Relaxed structures: C3H9Br2IS

In C3H9Br2IS, every S atom was replaced by O, Se or Te. Each began in the structure of C3H9Br2IS, and the atoms and the lattice relaxed within its symmetry.

C3H9Br2IS (C2/c), relaxed in PBEsol (our DFT code):
{"group": "C2/c", "cell": {"a": 14.856, "b": 9.826, "c": 14.845, "beta": 115.03}, "sites": [["Br", "8f", 0.0154, 0.2812, 0.3958], ["Br", "8f", 0.1996, 0.104, 0.8606], ["C", "8f", 0.1434, 0.0005, 0.0744], ["C", "8f", 0.156, 0.4847, 0.8065], ["C", "8f", 0.2491, 0.2648, 0.3511], ["H", "8f", 0.0833, 0.4667, 0.2861], ["H", "8f", 0.0839, 0.0594, 0.5172], ["H", "8f", 0.1359, 0.0006, 0.1451], ["H", "8f", 0.1446, 0.1043, 0.0474], ["H", "8f", 0.156, 0.3793, 0.832], ["H", "8f", 0.1775, 0.2129, 0.3307], ["H", "8f", 0.1779, 0.4892, 0.7443], ["H", "8f", 0.1907, 0.2955, 0.5928], ["H", "8f", 0.2367, 0.2139, 0.7146], ["I", "4b", 0, 0.5, 0], ["I", "4e", 0, 0.1028, 0.75], ["S", "8f", 0.2426, 0.4211, 0.4091]]}

C3H9Br2IS (C2/c), relaxed in r2SCAN (VASP):
{"group": "C2/c", "cell": {"a": 14.922, "b": 9.798, "c": 14.847, "beta": 114.35}, "sites": [["Br", "8f", 0.011, 0.2706, 0.4004], ["Br", "8f", 0.1979, 0.1112, 0.8639], ["C", "8f", 0.1483, 0.4941, 0.8068], ["C", "8f", 0.1522, 0.0083, 0.082], ["C", "8f", 0.2498, 0.2386, 0.6487], ["H", "8f", 0.0803, 0.4489, 0.2876], ["H", "8f", 0.0895, 0.0432, 0.5253], ["H", "8f", 0.1422, 0.3917, 0.8326], ["H", "8f", 0.147, 0.0077, 0.1532], ["H", "8f", 0.1589, 0.1117, 0.0585], ["H", "8f", 0.1696, 0.4913, 0.7448], ["H", "8f", 0.1821, 0.2052, 0.3348], ["H", "8f", 0.1878, 0.2945, 0.5944], ["H", "8f", 0.2389, 0.2171, 0.7157], ["I", "4b", 0, 0.5, 0], ["I", "4e", 0, 0.1118, 0.75], ["S", "8f", 0.2402, 0.4179, 0.408]]}

C3H9Br2IS (C2/c), relaxed in HSE06 (VASP):
{"group": "C2/c", "cell": {"a": 15.493, "b": 10.08, "c": 15.364, "beta": 114.89}, "sites": [["Br", "8f", 0.0165, 0.2852, 0.4026], ["Br", "8f", 0.1905, 0.1065, 0.8548], ["C", "8f", 0.1489, 0.0016, 0.0786], ["C", "8f", 0.1577, 0.4889, 0.8086], ["C", "8f", 0.2499, 0.2694, 0.3528], ["H", "8f", 0.0898, 0.4617, 0.2904], ["H", "8f", 0.0915, 0.0549, 0.5241], ["H", "8f", 0.1422, 0.0024, 0.1464], ["H", "8f", 0.1506, 0.1018, 0.0527], ["H", "8f", 0.1557, 0.3876, 0.8326], ["H", "8f", 0.1771, 0.4912, 0.7482], ["H", "8f", 0.1827, 0.218, 0.335], ["H", "8f", 0.192, 0.2871, 0.5937], ["H", "8f", 0.2378, 0.212, 0.711], ["I", "4b", 0, 0.5, 0], ["I", "4e", 0, 0.1071, 0.75], ["S", "8f", 0.2433, 0.4226, 0.4069]]}

C3H9Br2IO (C2/c), relaxed in r2SCAN (VASP):
{"group": "C2/c", "cell": {"a": 14.974, "b": 9.413, "c": 14.667, "beta": 116.23}, "sites": [["Br", "8f", 0.0022, 0.2599, 0.1053], ["Br", "8f", 0.2027, 0.0858, 0.859], ["C", "8f", 0.1504, 0.4851, 0.8164], ["C", "8f", 0.1677, 0.0236, 0.0883], ["C", "8f", 0.2455, 0.2918, 0.369], ["H", "8f", 0.0881, 0.4523, 0.3131], ["H", "8f", 0.1078, 0.0314, 0.5261], ["H", "8f", 0.1514, 0.3786, 0.8455], ["H", "8f", 0.1544, 0.4845, 0.7439], ["H", "8f", 0.1586, 0.0223, 0.1581], ["H", "8f", 0.1767, 0.2445, 0.3626], ["H", "8f", 0.1791, 0.13, 0.0669], ["H", "8f", 0.1894, 0.2502, 0.5668], ["H", "8f", 0.2478, 0.2144, 0.702], ["I", "4b", 0, 0.5, 0], ["I", "4e", 0, 0.0922, 0.75], ["O", "8f", 0.2403, 0.4438, 0.3924]]}

C3H9Br2IO (C2/c), relaxed in HSE06 (VASP):
{"group": "C2/c", "cell": {"a": 15.417, "b": 9.564, "c": 15.291, "beta": 116.56}, "sites": [["Br", "8f", 0.0043, 0.2676, 0.4016], ["Br", "8f", 0.1957, 0.0872, 0.8511], ["C", "8f", 0.1533, 0.4869, 0.8168], ["C", "8f", 0.1697, 0.023, 0.0898], ["C", "8f", 0.2465, 0.2963, 0.3684], ["H", "8f", 0.0932, 0.4545, 0.3174], ["H", "8f", 0.112, 0.0314, 0.5293], ["H", "8f", 0.1535, 0.4912, 0.7456], ["H", "8f", 0.1554, 0.38, 0.8418], ["H", "8f", 0.1583, 0.0236, 0.1551], ["H", "8f", 0.1801, 0.2491, 0.3628], ["H", "8f", 0.1807, 0.1274, 0.0687], ["H", "8f", 0.1898, 0.2446, 0.5697], ["H", "8f", 0.2475, 0.2122, 0.6998], ["I", "4b", 0, 0.5, 0], ["I", "4e", 0, 0.0908, 0.75], ["O", "8f", 0.2411, 0.4449, 0.3888]]}

C3H9Br2ISe (C2/c), relaxed in r2SCAN (VASP):
{"group": "C2/c", "cell": {"a": 15.128, "b": 9.916, "c": 14.879, "beta": 114.73}, "sites": [["Br", "8f", 0.0211, 0.2729, 0.4065], ["Br", "8f", 0.1946, 0.1159, 0.87], ["C", "8f", 0.1451, 0.4927, 0.8022], ["C", "8f", 0.1457, 0.0082, 0.0879], ["C", "8f", 0.249, 0.251, 0.34], ["H", "8f", 0.0785, 0.4494, 0.2804], ["H", "8f", 0.0813, 0.0426, 0.5348], ["H", "8f", 0.1386, 0.3928, 0.8291], ["H", "8f", 0.1487, 0.0054, 0.1622], ["H", "8f", 0.1511, 0.1104, 0.064], ["H", "8f", 0.1691, 0.4884, 0.7426], ["H", "8f", 0.1813, 0.1966, 0.3228], ["H", "8f", 0.1889, 0.3076, 0.6101], ["H", "8f", 0.2429, 0.218, 0.7265], ["I", "4b", 0, 0.5, 0], ["I", "4e", 0, 0.1158, 0.75], ["Se", "8f", 0.2431, 0.411, 0.412]]}

C3H9Br2ISe (C2/c), relaxed in HSE06 (VASP):
{"group": "C2/c", "cell": {"a": 15.616, "b": 10.238, "c": 15.45, "beta": 114.94}, "sites": [["Br", "8f", 0.025, 0.2902, 0.4067], ["Br", "8f", 0.1887, 0.1055, 0.8567], ["C", "8f", 0.1419, 0.0049, 0.0788], ["C", "8f", 0.1548, 0.4825, 0.8038], ["C", "8f", 0.25, 0.2355, 0.6532], ["H", "8f", 0.0842, 0.0515, 0.5264], ["H", "8f", 0.0871, 0.4689, 0.2831], ["H", "8f", 0.14, 0.0032, 0.1484], ["H", "8f", 0.1423, 0.104, 0.0535], ["H", "8f", 0.1529, 0.3827, 0.8273], ["H", "8f", 0.1783, 0.4867, 0.7468], ["H", "8f", 0.1834, 0.2135, 0.3278], ["H", "8f", 0.1915, 0.2924, 0.6024], ["H", "8f", 0.2387, 0.2091, 0.7159], ["I", "4b", 0, 0.5, 0], ["I", "4e", 0, 0.106, 0.75], ["Se", "8f", 0.2436, 0.4222, 0.4119]]}

C3H9Br2ITe (C2/c), relaxed in r2SCAN (VASP):
{"group": "C2/c", "cell": {"a": 15.527, "b": 10.462, "c": 15.009, "beta": 118.56}, "sites": [["Br", "8f", 0.0305, 0.2818, 0.4192], ["Br", "8f", 0.1975, 0.1141, 0.8777], ["C", "8f", 0.1381, 0.0005, 0.5951], ["C", "8f", 0.1406, 0.4738, 0.8231], ["C", "8f", 0.2276, 0.2557, 0.3162], ["H", "8f", 0.0725, 0.4973, 0.3211], ["H", "8f", 0.0726, 0.0596, 0.5628], ["H", "8f", 0.1253, 0.0902, 0.0552], ["H", "8f", 0.1365, 0.4825, 0.7488], ["H", "8f", 0.1568, 0.2129, 0.2965], ["H", "8f", 0.1613, 0.3774, 0.8534], ["H", "8f", 0.1655, 0.0135, 0.1761], ["H", "8f", 0.2137, 0.314, 0.6468], ["H", "8f", 0.2282, 0.2982, 0.2502], ["I", "4b", 0, 0.5, 0], ["I", "4e", 0, 0.1126, 0.75], ["Te", "8f", 0.2477, 0.0984, 0.5757]]}

C3H9Br2ITe (C2/c), relaxed in HSE06 (VASP):
{"group": "C2/c", "cell": {"a": 16.352, "b": 10.868, "c": 15.29, "beta": 120.0}, "sites": [["Br", "8f", 0.0465, 0.2966, 0.9326], ["Br", "8f", 0.1894, 0.1057, 0.3726], ["C", "8f", 0.1396, 0.0062, 0.0915], ["C", "8f", 0.1481, 0.4644, 0.3326], ["C", "8f", 0.2165, 0.2747, 0.8074], ["H", "8f", 0.0792, 0.0679, 0.0601], ["H", "8f", 0.0833, 0.4915, 0.3308], ["H", "8f", 0.1228, 0.0791, 0.5486], ["H", "8f", 0.1398, 0.4661, 0.2573], ["H", "8f", 0.1422, 0.2519, 0.7768], ["H", "8f", 0.1654, 0.0107, 0.6713], ["H", "8f", 0.1716, 0.3745, 0.3678], ["H", "8f", 0.2289, 0.3143, 0.7496], ["H", "8f", 0.2393, 0.3058, 0.1578], ["I", "4b", 0, 0.5, 0], ["I", "4e", 0, 0.1045, 0.25], ["Te", "8f", 0.2474, 0.094, 0.0766]]}
